Crystal record: GeRuSi (Pnma)

This crystal was derived from TiRuSi (Pnma) by replacing Ti by Ge.

How was it computed?
We optimised the atoms and lattice with plane-wave r2SCAN in VASP, keeping the symmetry. For comparison we relaxed it with PBEsol (VASP), the machine-learned potential PET-OMat-S and BEEF-vdW (VASP).

Computing times, on virtual CPUs of a shared Intel Xeon server
Method | k-points | One run
r2SCAN (VASP) | 5×7×4 | 6.2 min on 2 CPUs
PBEsol (VASP) | 5×7×4 | 2.3 min on 2 CPUs
BEEF-vdW (VASP) | 5×7×4 | 3.2 min on 2 CPUs
HSE06 (VASP) | 3×4×2 | 10 min on 16 CPUs
PET-OMat-S | n/a | under 1 s on 1 CPU
One run is the wall time to compute the 12-atom cell from scratch, at fixed geometry with those k-points, plus any analysis of its bands, orbitals and charges, which differs between methods.

BEEF-vdW is a GGA with nonlocal correlation for dispersion forces, fitted with surface chemistry in mind.

Where are the atoms?
The crystal is orthorhombic, Pnma (No. 62), with a = 5.926 Å, b = 4.288 Å, c = 6.966 Å. Its sites are Si 4c (0.330, 1/4, 0.177); Ge 4c (0.088, 1/4, 0.877); Ru 4c (0.177, 1/4, 0.504).

What does the calculation predict?
Formation energy (eV/atom): r2SCAN gives −0.240, PBEsol gives −0.329, PET-OMat-S gives −0.262, BEEF-vdW gives −0.215
Volume per atom (Å³): r2SCAN gives 14.75, PBEsol gives 14.53, PET-OMat-S gives 15.04, BEEF-vdW gives 15.13
Bulk modulus (GPa): PET-OMat-S gives 152

It has no band gap in r2SCAN.

What is known of its stability?
At 0 K, PET-OMat-S finds no imaginary vibration in a supercell of 48 atoms.